Relaxed structures from a DFT study of interstitial Ni in InN (P63mc)

They can include metastable forms and reference structures, such as a clean host or a free molecule. Learned potentials proposed many of the starting structures, and made any amorphous part.

A periodic cell (In36N36Ni, charge +2, atomic moments summing to 1.8 μB), relaxed in r2SCAN:
73
Lattice="10.6423 0 0 5.3212 9.2165 0 0 0 11.4437" pbc="T T T"
Ni 5.319 9.21 1.741
N 10.65 1.909 2.111
N 3.59 2.068 2.118
N 7.06 2.07 2.118
N 5.326 5.072 2.118
N 8.867 5.114 2.14
N 12.425 5.112 2.139
N 10.645 8.196 2.138
N 6.986 8.26 2.113
N 14.296 8.252 2.115
In 5.324 1.025 2.842
In 3.554 4.092 2.844
In 7.096 4.093 2.846
In 10.644 4.093 2.823
In 8.872 7.164 2.821
In 12.416 7.163 2.822
In 1.95 1.121 3.003
In 8.694 1.12 3.006
In 5.324 6.964 3.006
N 5.328 1.031 5.001
N 3.558 4.099 5.004
N 7.099 4.099 5.006
N 10.649 4.088 4.976
N 8.863 7.179 4.973
N 12.433 7.177 4.974
N 1.794 1.038 5.098
N 8.859 1.038 5.1
N 5.327 7.153 5.099
In 10.649 2.073 5.741
In 8.876 5.126 5.682
In 12.424 5.124 5.681
In 7.119 8.187 5.739
In 10.649 8.199 5.68
In 14.179 8.187 5.739
In 3.589 2.072 5.751
In 7.065 2.074 5.753
In 5.329 5.084 5.754
N 8.87 5.117 7.849
N 12.416 5.115 7.848
N 10.642 8.19 7.847
N 3.561 2.053 7.895
N 7.081 2.054 7.896
N 10.642 2.055 7.89
N 5.322 5.103 7.898
N 7.103 8.184 7.888
N 14.181 8.184 7.89
In 1.783 1.026 8.528
In 8.859 1.026 8.529
In 10.641 4.109 8.547
In 5.321 7.157 8.532
In 8.882 7.157 8.546
In 12.401 7.157 8.544
In 5.321 1.012 8.571
In 3.54 4.098 8.572
In 7.104 4.099 8.571
N 1.794 1.031 10.696
N 5.33 1.022 10.736
N 8.867 1.031 10.699
N 3.555 4.099 10.736
N 7.106 4.099 10.735
N 10.651 4.118 10.727
N 5.33 7.161 10.702
N 8.897 7.156 10.725
N 12.403 7.156 10.723
In 10.653 2.07 11.298
In 7.127 8.184 11.298
In 14.173 8.181 11.296
In 3.557 2.05 11.39
In 7.104 2.051 11.389
In 5.331 5.123 11.39
In 8.87 5.116 11.409
In 12.433 5.116 11.408
In 10.651 8.203 11.407

A periodic cell (In36N36Ni, charge +4), relaxed in r2SCAN:
73
Lattice="10.6423 0 0 5.3212 9.2165 0 0 0 11.4437" pbc="T T T"
Ni 5.339 9.203 1.829
N 10.639 1.867 2.078
N 3.582 2.059 2.114
N 7.062 2.064 2.112
N 5.325 5.073 2.115
N 8.863 5.108 2.131
N 12.427 5.104 2.131
N 10.647 8.195 2.132
N 6.955 8.27 2.109
N 14.341 8.282 2.099
In 5.323 1.023 2.844
In 3.555 4.087 2.845
In 7.095 4.088 2.846
In 10.637 4.095 2.818
In 8.885 7.146 2.822
In 12.407 7.149 2.825
In 1.96 1.128 3.034
In 8.68 1.121 3.029
In 5.319 6.941 3.037
N 5.326 1.032 4.999
N 3.557 4.1 5.002
N 7.096 4.102 5.003
N 10.647 4.093 4.965
N 8.86 7.182 4.969
N 12.433 7.182 4.968
N 1.792 1.044 5.114
N 8.857 1.044 5.111
N 5.324 7.152 5.116
In 10.646 2.079 5.75
In 8.871 5.125 5.679
In 12.427 5.124 5.678
In 7.118 8.19 5.746
In 10.648 8.204 5.681
In 14.178 8.192 5.747
In 3.594 2.076 5.759
In 7.059 2.079 5.757
In 5.327 5.077 5.763
N 8.869 5.122 7.846
N 12.415 5.12 7.845
N 10.641 8.192 7.847
N 3.562 2.057 7.897
N 7.077 2.059 7.895
N 10.642 2.06 7.896
N 5.321 5.104 7.902
N 7.103 8.186 7.892
N 14.18 8.186 7.893
In 1.784 1.028 8.523
In 8.853 1.03 8.521
In 10.641 4.113 8.542
In 5.32 7.157 8.528
In 8.882 7.159 8.545
In 12.401 7.158 8.543
In 5.32 1.015 8.569
In 3.537 4.1 8.568
In 7.103 4.101 8.569
N 1.799 1.029 10.69
N 5.332 1.022 10.735
N 8.862 1.034 10.687
N 3.557 4.099 10.733
N 7.108 4.099 10.734
N 10.655 4.113 10.725
N 5.332 7.157 10.699
N 8.896 7.159 10.729
N 12.414 7.16 10.726
In 10.652 2.053 11.275
In 7.117 8.19 11.29
In 14.192 8.194 11.285
In 3.558 2.05 11.379
In 7.106 2.051 11.38
In 5.332 5.121 11.381
In 8.874 5.114 11.4
In 12.436 5.116 11.398
In 10.656 8.206 11.397

A periodic cell (In36N36Ni, charge +4, atomic moments summing to 3.4 μB), relaxed in r2SCAN:
73
Lattice="10.6423 0 0 5.3212 9.2165 0 0 0 11.4437" pbc="T T T"
Ni 15.958 9.213 1.716
N 10.65 1.912 2.115
N 3.59 2.069 2.122
N 7.06 2.071 2.122
N 5.326 5.073 2.12
N 8.865 5.117 2.143
N 12.425 5.116 2.141
N 10.645 8.2 2.138
N 6.977 8.265 2.111
N 14.306 8.255 2.116
In 5.325 1.026 2.843
In 3.553 4.092 2.84
In 7.095 4.093 2.843
In 10.645 4.095 2.821
In 8.868 7.169 2.82
In 12.419 7.168 2.822
In 1.944 1.123 2.999
In 8.705 1.127 3.005
In 5.323 6.967 3.004
N 5.331 1.029 5.006
N 3.559 4.094 5.005
N 7.1 4.094 5.008
N 10.651 4.085 4.977
N 8.866 7.177 4.975
N 12.436 7.176 4.976
N 1.797 1.033 5.099
N 8.862 1.035 5.103
N 5.331 7.149 5.102
In 3.589 2.067 5.746
In 7.072 2.067 5.749
In 10.652 2.069 5.735
In 5.33 5.081 5.747
In 8.879 5.122 5.674
In 12.426 5.123 5.674
In 7.12 8.185 5.734
In 10.651 8.191 5.675
In 14.183 8.185 5.733
N 8.867 5.117 7.844
N 12.417 5.117 7.844
N 10.641 8.19 7.845
N 3.561 2.052 7.894
N 7.084 2.052 7.898
N 10.642 2.057 7.891
N 5.321 5.099 7.895
N 7.102 8.185 7.89
N 14.181 8.185 7.89
In 1.778 1.023 8.533
In 8.862 1.022 8.536
In 10.64 4.11 8.548
In 5.318 7.153 8.531
In 8.879 7.155 8.547
In 12.399 7.156 8.546
In 5.319 1.008 8.573
In 3.535 4.095 8.574
In 7.102 4.096 8.576
N 1.79 1.034 10.7
N 5.329 1.024 10.732
N 8.869 1.031 10.704
N 3.551 4.098 10.733
N 7.103 4.098 10.734
N 10.647 4.127 10.721
N 5.326 7.158 10.698
N 8.894 7.158 10.722
N 12.399 7.158 10.72
In 10.653 2.088 11.305
In 7.126 8.182 11.3
In 14.169 8.177 11.299
In 3.558 2.051 11.398
In 7.104 2.05 11.399
In 5.33 5.123 11.397
In 8.87 5.121 11.417
In 12.431 5.122 11.414
In 10.65 8.203 11.411

A periodic cell (In36N36Ni), relaxed in r2SCAN:
73
Lattice="10.6423 0 0 5.3212 9.2165 0 0 0 11.4437" pbc="T T T"
Ni 0.376 0.208 1.765
N 10.638 2.039 2.144
N 3.667 2.115 2.13
N 7.115 2.052 2.136
N 5.336 5.129 2.138
N 8.858 5.115 2.135
N 12.395 5.083 2.14
N 7.083 8.179 2.126
N 10.601 8.193 2.14
N 14.099 8.135 2.164
In 5.377 1.015 2.834
In 3.566 4.146 2.835
In 7.092 4.091 2.831
In 10.617 4.086 2.824
In 12.342 7.124 2.84
In 8.847 7.152 2.824
In 8.813 0.994 2.893
In 5.27 7.127 2.894
In 2.036 1.176 3.045
N 5.345 1.022 5.001
N 8.869 1.017 5.044
N 3.56 4.115 5.002
N 7.101 4.096 5.001
N 10.647 4.088 4.991
N 5.32 7.169 5.045
N 8.868 7.172 4.992
N 12.399 7.154 5.007
N 1.839 1.057 5.141
In 7.105 2.058 5.717
In 10.641 2.054 5.704
In 5.338 5.12 5.714
In 8.875 5.121 5.684
In 12.419 5.113 5.705
In 7.103 8.184 5.708
In 10.642 8.196 5.704
In 14.169 8.179 5.7
In 3.634 2.096 5.756
N 3.592 2.072 7.893
N 7.1 2.053 7.874
N 10.642 2.051 7.862
N 5.33 5.115 7.87
N 8.873 5.119 7.851
N 12.421 5.117 7.871
N 7.101 8.188 7.865
N 10.645 8.196 7.869
N 14.18 8.184 7.859
In 1.799 1.038 8.495
In 8.871 1.014 8.539
In 5.315 7.169 8.534
In 8.875 7.164 8.548
In 5.341 1.021 8.581
In 3.556 4.112 8.581
In 7.103 4.098 8.563
In 10.643 4.097 8.552
In 12.415 7.166 8.568
N 1.834 1.06 10.642
N 5.348 1.028 10.743
N 8.875 1.028 10.696
N 3.566 4.115 10.743
N 7.106 4.102 10.728
N 10.653 4.107 10.719
N 5.328 7.166 10.689
N 8.888 7.17 10.714
N 12.434 7.178 10.734
In 10.675 2.049 11.345
In 7.112 8.217 11.332
In 3.572 2.061 11.402
In 7.125 2.053 11.41
In 5.342 5.142 11.412
In 8.878 5.126 11.41
In 12.428 5.129 11.413
In 10.657 8.197 11.414
In 14.22 8.207 11.431

A periodic cell (In36N36Ni, charge +1, atomic moments summing to 1 μB), relaxed in r2SCAN:
73
Lattice="10.6423 0 0 5.3212 9.2165 0 0 0 11.4437" pbc="T T T"
Ni 0.02 0.032 1.787
N 10.643 1.985 2.125
N 3.582 2.063 2.127
N 7.064 2.063 2.125
N 5.323 5.078 2.125
N 8.862 5.111 2.136
N 12.419 5.112 2.139
N 7.034 8.219 2.121
N 10.64 8.19 2.141
N 14.256 8.22 2.134
In 5.322 1.018 2.837
In 3.548 4.094 2.837
In 7.095 4.092 2.838
In 10.635 4.091 2.813
In 8.857 7.159 2.811
In 12.417 7.163 2.815
In 1.925 1.099 2.99
In 8.717 1.084 2.98
In 5.308 7.005 2.975
N 5.33 1.029 5.001
N 3.559 4.098 5.001
N 7.103 4.098 5.003
N 10.652 4.094 4.978
N 8.871 7.176 4.976
N 12.433 7.177 4.977
N 1.801 1.036 5.098
N 8.859 1.038 5.092
N 5.332 7.151 5.089
In 3.59 2.071 5.744
In 7.072 2.071 5.743
In 10.65 2.072 5.725
In 5.331 5.088 5.74
In 8.88 5.126 5.68
In 12.425 5.126 5.68
In 7.12 8.184 5.728
In 10.652 8.194 5.68
In 14.186 8.188 5.727
N 8.869 5.118 7.849
N 12.419 5.12 7.849
N 10.645 8.19 7.85
N 3.561 2.053 7.891
N 7.081 2.053 7.89
N 10.642 2.054 7.878
N 5.322 5.1 7.887
N 7.103 8.185 7.881
N 14.183 8.186 7.88
In 1.78 1.025 8.531
In 8.861 1.025 8.531
In 10.644 4.106 8.548
In 5.321 7.156 8.529
In 5.321 1.012 8.572
In 3.541 4.098 8.572
In 7.102 4.098 8.57
In 8.88 7.16 8.551
In 12.409 7.162 8.555
N 1.793 1.034 10.694
N 5.327 1.022 10.737
N 8.86 1.034 10.692
N 3.552 4.098 10.737
N 7.104 4.098 10.734
N 10.65 4.112 10.72
N 5.328 7.15 10.688
N 8.886 7.164 10.723
N 12.419 7.168 10.729
In 10.647 2.059 11.334
In 7.104 8.189 11.336
In 14.201 8.194 11.348
In 3.552 2.048 11.397
In 7.103 2.049 11.396
In 5.329 5.123 11.396
In 8.872 5.12 11.408
In 12.427 5.122 11.41
In 10.651 8.197 11.411

A periodic cell (In70N70Ni, charge +2, atomic moments summing to 1.8 μB), relaxed in r2SCAN:
141
Lattice="10.6423 6.1444 -5.7219 3.5474 12.2887 5.7219 12.4161 -3.0722 5.7219" pbc="T T T"
Ni 10.639 6.143 -4.007
N 8.983 5.186 -3.599
N 12.297 5.191 -3.595
N 10.643 8.054 -3.597
In 7.109 4.105 -2.886
In 10.641 3.89 -2.719
In 8.688 7.268 -2.719
In 12.597 7.272 -2.721
N 1.794 1.033 -0.738
N 7.12 4.109 -0.729
N 14.168 4.11 -0.722
N 17.722 4.102 -0.709
N 15.964 7.174 -0.704
N 10.645 10.214 -0.722
N 14.197 10.236 -0.704
N 12.415 13.295 -0.709
N 10.643 4.074 -0.618
N 8.852 7.179 -0.619
N 12.437 7.18 -0.619
In 10.642 2.002 0.043
In 3.563 2.056 -0.04
In 7.107 2.056 -0.022
In 14.188 2.054 -0.02
In 5.334 5.125 -0.021
In 8.863 5.117 0.035
In 12.424 5.118 0.037
In 15.953 5.129 -0.018
In 19.497 5.122 -0.032
In 7.055 8.214 0.043
In 10.644 8.2 0.037
In 14.231 8.216 0.05
In 17.739 8.194 -0.003
In 8.873 11.26 -0.02
In 12.419 11.251 -0.018
In 15.967 11.264 -0.003
In 14.186 14.323 -0.032
N 3.611 2.084 2.135
N 7.116 2.061 2.146
N 17.773 2.061 2.144
N 5.343 5.132 2.146
N 19.449 5.152 2.142
N 8.885 11.277 2.15
N 14.188 14.267 2.141
N 10.672 14.362 2.144
N 5.285 -1.008 2.155
N 10.647 2.043 2.193
N 14.208 2.056 2.15
N 1.77 5.08 2.155
N 8.869 5.121 2.185
N 12.408 5.12 2.187
N 15.938 5.128 2.15
N 7.093 8.199 2.193
N 10.638 8.187 2.188
N 14.19 8.193 2.199
N 17.721 8.197 2.164
N 21.292 8.156 2.158
N 12.411 11.24 2.15
N 15.96 11.248 2.164
N 19.507 11.262 2.17
N 17.71 14.361 2.158
In 12.435 1.034 2.84
In 15.982 1.029 2.834
In 17.69 4.103 2.849
In 23.059 7.151 2.844
In 21.283 10.227 2.844
In 7.114 10.252 2.839
In 8.884 13.327 2.833
In 12.399 13.27 2.849
In 19.499 13.317 2.843
In 17.723 16.394 2.843
In 5.367 1.036 2.852
In 8.869 1.021 2.861
In 3.58 4.129 2.853
In 7.097 4.097 2.866
In 10.638 4.093 2.873
In 14.182 4.096 2.862
In 5.32 7.17 2.861
In 8.864 7.166 2.873
In 12.414 7.168 2.875
In 15.962 7.166 2.872
In 19.486 7.198 2.858
In 10.639 10.236 2.862
In 14.187 10.241 2.872
In 17.735 10.239 2.859
In 15.977 13.276 2.858
N 10.627 -2.041 4.989
N 8.866 1.024 5.027
N 12.425 1.046 5.016
N 15.981 1.029 5.005
N 7.094 4.094 5.029
N 10.639 4.092 5.037
N 14.189 4.091 5.027
N 17.739 4.098 5.015
N 5.322 7.163 5.027
N 8.865 7.164 5.036
N 12.412 7.164 5.039
N 15.966 7.163 5.038
N 19.513 7.165 5.024
N 3.549 10.222 4.99
N 7.121 10.234 5.015
N 10.639 10.24 5.027
N 14.188 10.243 5.038
N 17.74 10.241 5.028
N 21.288 10.23 5.012
N 8.884 13.322 5.005
N 12.421 13.311 5.015
N 15.963 13.314 5.024
N 19.504 13.319 5.012
N 23.034 13.297 5.002
In 12.419 -0.995 5.59
In 5.349 11.25 5.591
In 24.801 14.318 5.584
In 10.636 2.048 5.707
In 14.21 2.048 5.705
In 8.866 5.118 5.721
In 12.414 5.115 5.714
In 15.958 5.113 5.713
In 7.093 8.186 5.707
In 10.637 8.193 5.714
In 14.186 8.19 5.713
In 17.738 8.195 5.713
In 23.06 11.25 5.692
In 8.88 11.281 5.705
In 12.408 11.263 5.713
In 15.967 11.263 5.713
In 19.518 11.268 5.693
In 21.273 14.344 5.692
N 12.412 5.104 7.882
N 15.956 5.096 7.88
N 10.626 8.197 7.882
N 14.179 8.186 7.887
N 17.742 8.188 7.886
N 12.392 11.27 7.88
N 15.963 11.271 7.886
N 19.53 11.275 7.863
In 12.396 7.156 8.544
In 15.96 7.152 8.532
In 14.174 10.245 8.532
In 17.753 10.249 8.527
In 14.18 4.077 8.565
In 10.621 10.241 8.565

A periodic cell (In70N70Ni, charge +1, atomic moments summing to 1 μB), relaxed in r2SCAN:
141
Lattice="10.6423 6.1444 -5.7219 3.5474 12.2887 5.7219 12.4161 -3.0722 5.7219" pbc="T T T"
Ni 10.664 6.188 -3.925
N 8.934 5.147 -3.573
N 12.359 5.146 -3.58
N 10.641 8.141 -3.583
In 7.11 4.102 -2.89
In 10.632 3.927 -2.743
In 8.706 7.237 -2.736
In 12.582 7.255 -2.726
N 1.796 1.036 -0.742
N 7.114 4.105 -0.723
N 14.176 4.103 -0.721
N 17.726 4.101 -0.707
N 15.967 7.173 -0.702
N 10.643 10.224 -0.721
N 14.196 10.239 -0.702
N 12.416 13.299 -0.707
N 10.644 4.073 -0.624
N 8.849 7.179 -0.621
N 12.441 7.18 -0.614
In 10.645 2.008 0.033
In 3.557 2.053 -0.032
In 7.104 2.055 -0.021
In 14.194 2.052 -0.019
In 5.333 5.124 -0.021
In 8.864 5.116 0.026
In 12.424 5.113 0.024
In 15.954 5.124 -0.02
In 19.503 5.121 -0.028
In 7.06 8.215 0.036
In 10.642 8.202 0.022
In 14.23 8.215 0.044
In 17.741 8.194 -0.005
In 8.874 11.265 -0.018
In 12.415 11.254 -0.018
In 15.968 11.265 -0.004
In 14.187 14.327 -0.027
N 3.607 2.082 2.144
N 7.115 2.059 2.149
N 17.76 2.057 2.149
N 5.34 5.132 2.149
N 19.457 5.15 2.146
N 10.66 14.348 2.149
N 14.191 14.275 2.146
N 5.296 -1.015 2.158
N 10.648 2.042 2.188
N 14.203 2.053 2.151
N 1.771 5.098 2.158
N 8.869 5.121 2.182
N 12.41 5.119 2.18
N 15.941 5.125 2.151
N 7.091 8.201 2.19
N 10.638 8.189 2.179
N 14.192 8.193 2.196
N 17.724 8.197 2.163
N 21.283 8.181 2.156
N 12.409 11.243 2.152
N 15.961 11.249 2.163
N 8.877 11.273 2.152
N 19.509 11.264 2.164
N 17.726 14.34 2.156
In 12.433 1.027 2.845
In 15.978 1.027 2.838
In 17.698 4.1 2.847
In 23.051 7.161 2.835
In 21.285 10.238 2.844
In 7.103 10.254 2.848
In 8.878 13.322 2.838
In 12.402 13.278 2.847
In 19.509 13.315 2.844
In 17.721 16.382 2.834
In 5.362 1.03 2.851
In 8.871 1.02 2.858
In 3.572 4.128 2.852
In 7.097 4.097 2.862
In 10.64 4.093 2.866
In 14.182 4.093 2.859
In 5.318 7.172 2.859
In 8.864 7.169 2.866
In 12.413 7.167 2.864
In 15.964 7.165 2.866
In 19.494 7.195 2.854
In 10.635 10.236 2.859
In 14.186 10.242 2.866
In 17.738 10.24 2.853
In 15.978 13.283 2.854
N 10.622 -2.037 4.979
N 8.867 1.025 5.025
N 12.423 1.035 5.016
N 15.977 1.029 5.01
N 7.095 4.094 5.027
N 10.641 4.094 5.031
N 14.188 4.09 5.024
N 17.739 4.099 5.014
N 5.322 7.163 5.025
N 8.866 7.167 5.031
N 12.412 7.165 5.029
N 15.967 7.163 5.032
N 19.514 7.169 5.022
N 3.549 10.213 4.979
N 7.103 10.242 5.019
N 10.636 10.24 5.025
N 14.187 10.244 5.032
N 17.742 10.242 5.022
N 21.292 10.237 5.013
N 8.881 13.32 5.011
N 12.421 13.311 5.014
N 15.967 13.313 5.022
N 19.513 13.318 5.013
N 23.06 13.312 5.014
In 12.415 -1.016 5.627
In 5.322 11.262 5.636
In 24.839 14.338 5.644
In 10.641 2.046 5.706
In 14.202 2.045 5.707
In 8.868 5.12 5.716
In 12.415 5.118 5.713
In 15.958 5.113 5.71
In 7.092 8.193 5.706
In 10.639 8.193 5.713
In 14.187 8.19 5.706
In 17.738 8.196 5.708
In 8.869 11.276 5.708
In 12.407 11.263 5.709
In 15.967 11.263 5.709
In 19.52 11.269 5.695
In 23.064 11.262 5.697
In 21.286 14.342 5.697
N 12.415 5.115 7.882
N 15.958 5.101 7.874
N 10.637 8.195 7.882
N 14.185 8.189 7.874
N 17.74 8.191 7.877
N 12.395 11.27 7.874
N 15.963 11.269 7.878
N 19.527 11.274 7.863
In 15.961 7.156 8.536
In 14.177 10.244 8.535
In 17.75 10.248 8.534
In 14.183 4.086 8.567
In 12.411 7.166 8.56
In 10.627 10.24 8.567

A periodic cell (In36N36Ni, charge +2, net moment 2 μB), relaxed in HSE06:
73
Lattice="10.6423 0 0 5.3212 9.2165 0 0 0 11.4437" pbc="T T T"
Ni 5.318 9.21 1.648
N 10.646 1.908 2.113
N 3.584 2.066 2.133
N 7.061 2.067 2.133
N 5.324 5.076 2.132
N 8.866 5.115 2.141
N 12.42 5.115 2.141
N 10.643 8.192 2.141
N 6.979 8.26 2.114
N 14.307 8.256 2.116
In 5.322 1.024 2.848
In 3.551 4.092 2.848
In 7.094 4.092 2.85
In 10.642 4.092 2.828
In 8.868 7.165 2.828
In 12.416 7.164 2.83
In 1.934 1.113 2.995
In 8.708 1.113 2.997
In 5.322 6.979 2.997
N 5.329 1.031 5.007
N 3.559 4.097 5.007
N 7.098 4.096 5.009
N 10.65 4.086 4.978
N 8.865 7.177 4.978
N 12.435 7.178 4.979
N 1.797 1.036 5.09
N 8.86 1.036 5.091
N 5.329 7.151 5.091
In 10.65 2.066 5.736
In 8.872 5.121 5.683
In 12.427 5.121 5.683
In 7.115 8.188 5.736
In 10.649 8.2 5.683
In 14.186 8.189 5.737
In 3.586 2.069 5.753
In 7.071 2.069 5.755
In 5.329 5.086 5.756
N 8.867 5.116 7.846
N 12.42 5.116 7.846
N 10.644 8.193 7.846
N 3.561 2.052 7.896
N 7.085 2.052 7.898
N 10.644 2.053 7.89
N 5.323 5.104 7.899
N 7.104 8.186 7.891
N 14.185 8.186 7.891
In 1.784 1.027 8.539
In 8.862 1.027 8.54
In 10.644 4.114 8.531
In 5.323 7.156 8.54
In 8.888 7.155 8.531
In 12.399 7.155 8.53
In 5.323 1.013 8.573
In 3.541 4.098 8.573
In 7.104 4.098 8.574
N 1.787 1.029 10.715
N 5.33 1.024 10.739
N 8.874 1.028 10.718
N 3.553 4.101 10.739
N 7.104 4.1 10.74
N 10.649 4.132 10.71
N 5.329 7.169 10.718
N 8.905 7.153 10.71
N 12.394 7.154 10.709
In 10.652 2.104 11.29
In 7.151 8.17 11.289
In 14.147 8.167 11.286
In 3.558 2.053 11.402
In 7.101 2.052 11.402
In 5.329 5.122 11.402
In 8.869 5.119 11.41
In 12.429 5.119 11.409
In 10.649 8.203 11.409

A periodic cell (In36N36Ni, charge +1, net moment 1 μB), relaxed in HSE06:
73
Lattice="10.6423 0 0 5.3212 9.2165 0 0 0 11.4437" pbc="T T T"
Ni 0.02 0.035 1.767
N 10.644 1.996 2.122
N 3.584 2.065 2.134
N 7.065 2.062 2.133
N 5.323 5.08 2.132
N 8.865 5.114 2.138
N 12.418 5.114 2.141
N 7.046 8.214 2.124
N 10.641 8.188 2.142
N 14.244 8.212 2.135
In 5.323 1.016 2.84
In 3.547 4.096 2.839
In 7.097 4.094 2.84
In 10.638 4.091 2.816
In 8.86 7.161 2.815
In 12.418 7.163 2.819
In 1.923 1.096 2.979
In 8.724 1.079 2.969
In 5.311 7.016 2.962
N 5.329 1.028 5.004
N 3.557 4.098 5.004
N 7.101 4.097 5.005
N 10.651 4.094 4.981
N 8.872 7.174 4.98
N 12.43 7.174 4.981
N 1.801 1.037 5.087
N 8.858 1.037 5.08
N 5.329 7.15 5.077
In 3.587 2.069 5.745
In 7.074 2.068 5.743
In 10.649 2.069 5.718
In 5.33 5.091 5.74
In 8.877 5.124 5.685
In 12.423 5.125 5.686
In 7.117 8.184 5.72
In 10.651 8.194 5.686
In 14.185 8.187 5.721
N 3.561 2.052 7.891
N 7.082 2.052 7.889
N 10.643 2.053 7.874
N 5.322 5.101 7.887
N 8.867 5.117 7.852
N 12.42 5.118 7.853
N 7.102 8.185 7.875
N 10.645 8.191 7.853
N 14.185 8.186 7.875
In 1.78 1.024 8.533
In 8.862 1.024 8.533
In 10.643 4.106 8.544
In 5.321 7.156 8.533
In 8.88 7.16 8.547
In 5.322 1.013 8.574
In 3.542 4.097 8.573
In 7.102 4.097 8.572
In 12.409 7.161 8.551
N 1.791 1.032 10.696
N 5.327 1.024 10.739
N 8.863 1.032 10.694
N 3.552 4.098 10.738
N 7.103 4.098 10.736
N 10.649 4.116 10.716
N 5.328 7.154 10.693
N 8.888 7.163 10.719
N 12.416 7.167 10.724
In 10.647 2.068 11.333
In 7.111 8.185 11.341
In 3.551 2.048 11.402
In 7.104 2.048 11.401
In 5.328 5.124 11.402
In 8.872 5.122 11.41
In 12.426 5.123 11.412
In 10.65 8.197 11.413
In 14.193 8.19 11.352

A periodic cell (In36N36Ni, charge +4), relaxed in HSE06:
73
Lattice="10.6423 0 0 5.3212 9.2165 0 0 0 11.4437" pbc="T T T"
Ni 5.338 9.207 1.834
N 10.629 1.872 2.085
N 3.582 2.062 2.123
N 7.06 2.068 2.119
N 5.325 5.073 2.121
N 8.867 5.114 2.132
N 12.428 5.11 2.137
N 10.647 8.198 2.136
N 6.949 8.262 2.103
N 14.344 8.285 2.098
In 5.323 1.026 2.844
In 3.555 4.087 2.845
In 7.098 4.092 2.844
In 10.639 4.104 2.821
In 8.889 7.149 2.826
In 12.398 7.151 2.832
In 1.957 1.124 3.019
In 8.678 1.115 3.018
In 5.313 6.944 3.024
N 5.327 1.03 5.002
N 3.558 4.098 5.003
N 7.098 4.099 5.003
N 10.65 4.089 4.967
N 8.864 7.178 4.971
N 12.435 7.179 4.973
N 1.795 1.039 5.101
N 8.857 1.042 5.1
N 5.325 7.149 5.103
In 10.649 2.073 5.739
In 8.874 5.122 5.682
In 12.429 5.123 5.683
In 7.118 8.186 5.735
In 10.649 8.202 5.684
In 14.182 8.191 5.739
In 3.592 2.072 5.756
In 7.063 2.075 5.755
In 5.33 5.078 5.76
N 8.869 5.12 7.848
N 12.417 5.12 7.847
N 10.642 8.193 7.848
N 3.561 2.056 7.895
N 7.077 2.058 7.894
N 10.643 2.059 7.888
N 5.32 5.103 7.898
N 7.103 8.187 7.884
N 14.18 8.188 7.887
In 1.783 1.027 8.526
In 8.853 1.031 8.524
In 10.64 4.113 8.542
In 5.319 7.156 8.526
In 8.882 7.157 8.542
In 12.399 7.158 8.543
In 5.319 1.014 8.572
In 3.537 4.098 8.573
In 7.102 4.1 8.573
N 1.792 1.027 10.695
N 5.33 1.023 10.736
N 8.866 1.034 10.689
N 3.556 4.097 10.735
N 7.107 4.099 10.736
N 10.655 4.116 10.722
N 5.328 7.159 10.695
N 8.895 7.16 10.723
N 12.412 7.161 10.723
In 10.651 2.066 11.283
In 7.121 8.185 11.288
In 14.186 8.193 11.287
In 3.557 2.05 11.391
In 7.107 2.051 11.389
In 5.334 5.124 11.389
In 8.877 5.118 11.403
In 12.437 5.12 11.405
In 10.656 8.205 11.403

A periodic cell (In36N36Ni), relaxed in HSE06:
73
Lattice="10.6423 0 0 5.3212 9.2165 0 0 0 11.4437" pbc="T T T"
Ni 0.435 0.244 1.82
N 3.674 2.117 2.137
N 7.106 2.053 2.14
N 10.562 2.061 2.099
N 5.334 5.122 2.139
N 8.866 5.115 2.134
N 12.4 5.084 2.143
N 7.071 8.105 2.099
N 14.106 8.14 2.149
N 10.607 8.192 2.142
In 5.381 1.016 2.838
In 3.573 4.147 2.838
In 7.098 4.095 2.83
In 10.62 4.078 2.821
In 12.354 7.129 2.836
In 8.847 7.153 2.821
In 8.813 0.995 2.879
In 5.272 7.128 2.879
In 2.063 1.187 3.074
N 5.346 1.026 5.007
N 8.871 1.019 5.035
N 3.563 4.115 5.008
N 7.103 4.099 5
N 10.649 4.089 4.991
N 5.319 7.172 5.034
N 8.868 7.175 4.991
N 12.403 7.159 5.006
N 1.849 1.066 5.159
In 7.109 2.059 5.712
In 10.64 2.055 5.707
In 5.34 5.127 5.711
In 8.876 5.124 5.685
In 12.42 5.116 5.699
In 7.101 8.185 5.704
In 10.642 8.197 5.699
In 14.175 8.183 5.701
In 3.641 2.101 5.777
N 10.642 2.05 7.864
N 3.592 2.072 7.908
N 7.099 2.053 7.871
N 5.331 5.116 7.869
N 8.873 5.119 7.851
N 12.423 5.116 7.865
N 7.099 8.187 7.861
N 10.645 8.196 7.865
N 14.18 8.184 7.859
In 1.797 1.034 8.505
In 8.868 1.015 8.541
In 10.645 4.1 8.547
In 5.316 7.168 8.539
In 8.875 7.165 8.546
In 5.345 1.019 8.584
In 3.557 4.115 8.584
In 7.103 4.098 8.561
In 12.413 7.164 8.561
N 1.823 1.053 10.649
N 5.344 1.028 10.746
N 8.869 1.022 10.695
N 3.563 4.112 10.746
N 7.106 4.101 10.728
N 10.652 4.109 10.71
N 5.32 7.167 10.692
N 8.886 7.169 10.709
N 12.424 7.171 10.727
In 10.662 2.052 11.344
In 7.108 8.207 11.343
In 3.563 2.056 11.405
In 7.122 2.054 11.416
In 5.34 5.14 11.415
In 8.878 5.125 11.409
In 12.423 5.126 11.415
In 10.652 8.194 11.414
In 14.205 8.199 11.419
